InGa5AlSb7 (R3m)

The starting structure is that of GaSb (F-43m), with 1/7 of the Ga replaced by In and 1/7 of the Ga replaced by Al in one ordered arrangement.

The geometry is from PBE (VASP, 450 eV cutoff) under symmetry constraints. Values from the machine-learned potential PET-MAD-S 1.6 follow a separate relaxation.

Computing times, on virtual CPUs of a shared server
Method | k-points | One run
PBE (VASP) | 7×7×7 | 3.6 min on 8 CPUs
r2SCAN (VASP) | 7×7×7 | 35 min on 12 CPUs
PET-MAD-S 1.6 | n/a | under 1 s on 1 CPU
One run is the wall time to compute the 14-atom cell from scratch, at fixed geometry with those k-points, plus any analysis of its bands, orbitals and charges, which differs between methods.

The crystal is trigonal (R3m). Its primitive cell in POSCAR format:
InGa5AlSb7
1.0
2.2195 0 3.8443
-4.439 0 0
2.2195 -25.3837 -1.2814
Al Ga In Sb
1 5 1 7
Direct
0.5733 0.1465 0.7198
0.0004 0.0008 0.0013
0.714 0.428 0.1419
0.4275 0.855 0.2825
0.1411 0.2821 0.4232
0.2869 0.5737 0.8606
0.8567 0.7135 0.5702
0.6786 0.3572 0.0358
0.3922 0.7843 0.1764
0.1057 0.2114 0.3171
0.8192 0.6385 0.4578
0.538 0.0759 0.6139
0.2514 0.5028 0.7543
0.9651 0.9301 0.8952

Al has 4 Sb at 2.69 to 2.71 Å; In has 4 Sb at 2.79 to 2.86 Å; Ga has 4 Sb at 2.69 to 2.71 Å.

At 0 K, PET-MAD-S 1.6 finds no imaginary vibration in a supercell of 56 atoms.

Property | PBE | PET-MAD-S 1.6
Formation energy (eV/atom) | −0.146 | −0.231
Volume per atom (Å³) | 30.94 | 29.84
Bulk modulus (GPa) | n/a | 47

It has no band gap in PBE.